Relaxed structures: Li6AsSb

One point defect at a time was put into Li6AsSb: Li vacancy (next to 3 Sb); O interstitial; F interstitial. The perfect cell has 24 atoms. Its lattice was held, and the atoms relaxed.

A neutral Li vacancy (next to 3 Sb) in Li6AsSb (P-6m2), 24-atom cell, spin-polarized, relaxed in PBEsol (VASP):
{"group": "P-62m", "cell": {"a": 7.789, "c": 8.003}, "sites": [["As", "3g", 0, 0.6661, 0.5], ["Li", "1b", 0, 0, 0.5], ["Li", "2c", "1/3", "2/3", 0], ["Li", "2d", "1/3", "2/3", 0.5], ["Li", "6i", 0, 0.3381, 0.3421], ["Li", "6i", 0, 0.6769, 0.1734], ["Sb", "3f", 0, 0.3206, 0]]}

A neutral O interstitial in Li6AsSb (P-6m2), 24-atom cell, relaxed in PBEsol (VASP):
25
Lattice="6.7454 3.8945 0 6.7454 -3.8945 0 0 0 -8.0029" pbc="T T T"
Sb 11.215 -1.297 -7.969
Sb 8.994 2.548 -7.969
Sb 6.679 -1.353 -7.84
Li 2.299 1.086 -6.636
Li 6.6 1.426 -6.636
Li 11.066 1.181 -6.54
Li 7.703 -0.76 -5.299
Li 11.009 -1.22 -5.185
Li 8.957 2.333 -5.185
Li 4.597 -0.061 -4.35
Li 6.756 -3.8 -4.344
As 2.34 1.264 -4.058
As 6.774 1.371 -4.058
As 11.175 1.245 -3.937
Li 8.95 -0.041 -3.04
Li 6.695 -1.34 -2.864
Li 2.308 -1.047 -2.746
Li 4.754 2.495 -2.747
Li 8.932 -2.272 -1.509
O 7.851 -0.675 -1.485
Li 7.009 1.061 -1.509
Li 11.177 1.244 -1.357
Li 4.446 0.024 -0.318
Li 6.754 3.815 -0.323
Li 8.952 -0.039 -0.131

A neutral F interstitial in Li6AsSb (P-6m2), 24-atom cell, relaxed in PBEsol (VASP):
{"group": "P3", "cell": {"a": 7.789, "c": 8.003}, "sites": [["As", "3d", 0.3381, 0.3316, 0.4845], ["F", "1b", "1/3", "2/3", 0.7091], ["Li", "1a", 0, 0, 0.5289], ["Li", "1a", 0, 0, 0.9907], ["Li", "1b", "1/3", "2/3", 0.4436], ["Li", "1b", "1/3", "2/3", 0.938], ["Li", "1c", "2/3", "1/3", 0.1392], ["Li", "1c", "2/3", "1/3", 0.5373], ["Li", "3d", 0.0248, 0.6817, 0.1661], ["Li", "3d", 0.1002, 0.4229, 0.6667], ["Li", "3d", 0.3325, 0.0184, 0.3529], ["Li", "3d", 0.3658, 0.31, 0.813], ["Sb", "3d", 0.3448, 0.0096, 0.0046]]}
